Computed properties of RbScTiO4 (I4mm)

RbScTiO4 was modelled from KLaTiO4 (I4mm; itself made from Sr2TiO4 by substitution) by replacing K by Rb, then replacing La by Sc.

How was it computed?
PBEsol: plane-wave DFT (VASP), gave the structure
HSE06: hybrid DFT (VASP), at the PBEsol geometry
MACE-MPA-0: machine-learned potential, relaxed for itself

A machine-learned potential finds that this structure, once disturbed, distorts and gains at least 253 meV per atom.

Where are the atoms?
The crystal is tetragonal (I4mm). Its primitive cell in JSON:
{"lattice_angstrom": [[-3.4841, 0.0, 0.0], [0.0, 3.4841, 0.0], [1.742, -1.742, -8.5845]], "species": ["O", "O", "O", "O", "Rb", "Ti", "Sc"], "fractional": [[0.1141, 0.1141, 0.2283], [0.8488, 0.8488, 0.6977], [0.9702, 0.4702, 0.9404], [0.4702, 0.9702, 0.9404], [0.6891, 0.6891, 0.3782], [0.0133, 0.0133, 0.0265], [0.3943, 0.3943, 0.7886]]}

What is known of its stability?
At 0 K, PBEsol finds it unstable, with imaginary vibration at the zone centre (down to 244i cm⁻¹).

What does the calculation predict?
Property | Method and value
Band gap (eV) | PBEsol gives 2.02, HSE06 gives 3.69
Formation energy (eV/atom) | PBEsol gives −2.742, MACE-MPA-0 gives −2.798
Volume per atom (Å³) | PBEsol gives 14.89, MACE-MPA-0 gives 15.41
Mean electronic permittivity | PBEsol gives 4.46
Highest TO phonon at Γ (cm⁻¹) | PBEsol gives 882, MACE-MPA-0 gives 886

In PBEsol the gap is indirect; the valence edge is mainly O p; the conduction edge is mainly Ti d.

Computing times, on virtual CPUs of a shared server
Method | k-points | One run
PBEsol (VASP) | 7×7×7 | 92 s on 1 CPU
r2SCAN (VASP) | 7×7×7 | 4.5 min on 1 CPU
HSE06 (VASP) | 4×4×4 | 6.4 min on 6 CPUs
MACE-MPA-0 | n/a | under 1 s on 1 CPU
One run is the wall time to compute the 7-atom cell from scratch, at fixed geometry with those k-points, plus any analysis of its bands, orbitals and charges, which differs between methods.